Relaxed structures: RuNi4

In RuNi4, every Ru atom was replaced by Co, Os or Ir. Each began in the structure of RuNi4, and the atoms and the lattice relaxed within its symmetry.

RuNi4 (Immm), relaxed in vdW-DF2 (VASP):
{"group": "Immm", "cell": {"a": 2.617, "b": 3.674, "c": 12.889}, "sites": [["Ni", "4i", 0, 0, 0.2007], ["Ni", "4i", 0, 0, 0.3981], ["Ru", "2a", 0, 0, 0]]}

CoNi4 (Immm), spin-polarized, relaxed in PBEsol (VASP):
{"group": "Immm", "cell": {"a": 2.44, "b": 3.476, "c": 12.22}, "sites": [["Co", "2a", 0, 0, 0], ["Ni", "4i", 0, 0, 0.2], ["Ni", "4i", 0, 0, 0.4009]]}

CoNi4 (Immm), spin-polarized, relaxed in vdW-DF2 (VASP):
{"group": "Immm", "cell": {"a": 2.538, "b": 3.629, "c": 12.718}, "sites": [["Co", "2a", 0, 0, 0], ["Ni", "4i", 0, 0, 0.2], ["Ni", "4i", 0, 0, 0.4012]]}

OsNi4 (Immm), relaxed in PBEsol (VASP):
{"group": "Immm", "cell": {"a": 2.528, "b": 3.56, "c": 12.364}, "sites": [["Ni", "4i", 0, 0, 0.2006], ["Ni", "4i", 0, 0, 0.3983], ["Os", "2a", 0, 0, 0]]}

OsNi4 (Immm), relaxed in vdW-DF2 (VASP):
{"group": "Immm", "cell": {"a": 2.625, "b": 3.709, "c": 12.852}, "sites": [["Ni", "4i", 0, 0, 0.2003], ["Ni", "4i", 0, 0, 0.3987], ["Os", "2a", 0, 0, 0]]}

IrNi4 (Immm), spin-polarized, relaxed in vdW-DF2 (VASP) (doubtful):
{"group": "Immm", "cell": {"a": 2.659, "b": 3.665, "c": 13.049}, "sites": [["Ir", "2a", 0, 0, 0], ["Ni", "4i", 0, 0, 0.2027], ["Ni", "4i", 0, 0, 0.3964]]}

CoNi4 (Immm), held on the lattice of RuNi4, spin-polarized, relaxed in r2SCAN (VASP):
{"group": "Immm", "cell": {"a": 2.523, "b": 3.542, "c": 12.432}, "sites": [["Co", "2a", 0, 0, 0], ["Ni", "4i", 0, 0, 0.2004], ["Ni", "4i", 0, 0, 0.4005]]}

CoNi4 (Immm), held on the lattice of RuNi4, spin-polarized, relaxed in PBEsol (VASP):
{"group": "Immm", "cell": {"a": 2.511, "b": 3.534, "c": 12.377}, "sites": [["Co", "2a", 0, 0, 0], ["Ni", "4i", 0, 0, 0.2], ["Ni", "4i", 0, 0, 0.401]]}

CoNi4 (Immm), held on the lattice of RuNi4, spin-polarized, relaxed in vdW-DF2 (VASP):
{"group": "Immm", "cell": {"a": 2.617, "b": 3.674, "c": 12.889}, "sites": [["Co", "2a", 0, 0, 0], ["Ni", "4i", 0, 0, 0.2], ["Ni", "4i", 0, 0, 0.4014]]}
